Relaxed structures: BP

A uniaxial stress strained BP along [001]. Positive strain is tensile. The atoms and the rest of the lattice relaxed, so that the only stress is the imposed one.

BP (F-43m), relaxed in PBE+D3(BJ) (CP2K):
{"group": "F-43m", "cell": {"a": 4.495}, "sites": [["B", "4a", 0, 0, 0], ["P", "4c", 0.25, 0.25, 0.25]]}

BP (F-43m), +0.8% uniaxial strain along [001], relaxed in PBEsol (Quantum ESPRESSO):
{"group": "I-4m2", "cell": {"a": 3.192, "c": 4.557}, "sites": [["B", "2a", 0, 0, 0], ["P", "2d", 0, 0.5, 0.75]]}

BP (F-43m), +0.8% uniaxial strain along [001], relaxed in LDA (GPAW):
{"group": "I-4m2", "cell": {"a": 3.172, "c": 4.529}, "sites": [["B", "2a", 0, 0, 0], ["P", "2d", 0, 0.5, 0.75]]}

BP (F-43m), +0.8% uniaxial strain along [001], relaxed in r2SCAN (VASP):
{"group": "I-4m2", "cell": {"a": 3.201, "c": 4.568}, "sites": [["B", "2a", 0, 0, 0], ["P", "2d", 0, 0.5, 0.75]]}

BP (F-43m), +0.8% uniaxial strain along [001], relaxed in PBE+D3(BJ) (CP2K):
{"group": "I-4m2", "cell": {"a": 3.174, "c": 4.531}, "sites": [["B", "2a", 0, 0, 0], ["P", "2d", 0, 0.5, 0.75]]}

BP (F-43m), +1.6% uniaxial strain along [001], relaxed in PBEsol (Quantum ESPRESSO):
{"group": "I-4m2", "cell": {"a": 3.187, "c": 4.593}, "sites": [["B", "2a", 0, 0, 0], ["P", "2d", 0, 0.5, 0.75]]}

BP (F-43m), +1.6% uniaxial strain along [001], relaxed in LDA (GPAW):
{"group": "I-4m2", "cell": {"a": 3.168, "c": 4.565}, "sites": [["B", "2a", 0, 0, 0], ["P", "2d", 0, 0.5, 0.75]]}

BP (F-43m), +1.6% uniaxial strain along [001], relaxed in r2SCAN (VASP):
{"group": "I-4m2", "cell": {"a": 3.197, "c": 4.605}, "sites": [["B", "2a", 0, 0, 0], ["P", "2d", 0, 0.5, 0.75]]}

BP (F-43m), +1.6% uniaxial strain along [001], relaxed in PBE+D3(BJ) (CP2K):
{"group": "I-4m2", "cell": {"a": 3.17, "c": 4.567}, "sites": [["B", "2a", 0, 0, 0], ["P", "2d", 0, 0.5, 0.75]]}

BP (F-43m), +2.4% uniaxial strain along [001], relaxed in PBEsol (Quantum ESPRESSO):
{"group": "I-4m2", "cell": {"a": 3.183, "c": 4.629}, "sites": [["B", "2a", 0, 0, 0], ["P", "2d", 0, 0.5, 0.75]]}

BP (F-43m), +2.4% uniaxial strain along [001], relaxed in LDA (GPAW):
{"group": "I-4m2", "cell": {"a": 3.163, "c": 4.601}, "sites": [["B", "2a", 0, 0, 0], ["P", "2d", 0, 0.5, 0.75]]}

BP (F-43m), +2.4% uniaxial strain along [001], relaxed in r2SCAN (VASP):
{"group": "I-4m2", "cell": {"a": 3.193, "c": 4.641}, "sites": [["B", "2a", 0, 0, 0], ["P", "2d", 0, 0.5, 0.75]]}

BP (F-43m), +2.4% uniaxial strain along [001], relaxed in PBE+D3(BJ) (CP2K):
{"group": "I-4m2", "cell": {"a": 3.166, "c": 4.603}, "sites": [["B", "2a", 0, 0, 0], ["P", "2d", 0, 0.5, 0.75]]}

BP (F-43m), +2.4% uniaxial strain along [001], other dimensions held, relaxed in PBEsol (Quantum ESPRESSO):
{"group": "I-4m2", "cell": {"a": 3.196, "c": 4.629}, "sites": [["B", "2a", 0, 0, 0], ["P", "2d", 0, 0.5, 0.75]]}

BP (F-43m), +2.4% uniaxial strain along [001], other dimensions held, relaxed in LDA (GPAW):
{"group": "I-4m2", "cell": {"a": 3.177, "c": 4.601}, "sites": [["B", "2a", 0, 0, 0], ["P", "2d", 0, 0.5, 0.75]]}

BP (F-43m), +2.4% uniaxial strain along [001], other dimensions held, relaxed in r2SCAN (VASP):
{"group": "I-4m2", "cell": {"a": 3.205, "c": 4.641}, "sites": [["B", "2a", 0, 0, 0], ["P", "2d", 0, 0.5, 0.75]]}

BP (F-43m), +2.4% uniaxial strain along [001], other dimensions held, relaxed in PBE+D3(BJ) (CP2K):
{"group": "I-4m2", "cell": {"a": 3.179, "c": 4.603}, "sites": [["B", "2a", 0, 0, 0], ["P", "2d", 0, 0.5, 0.75]]}
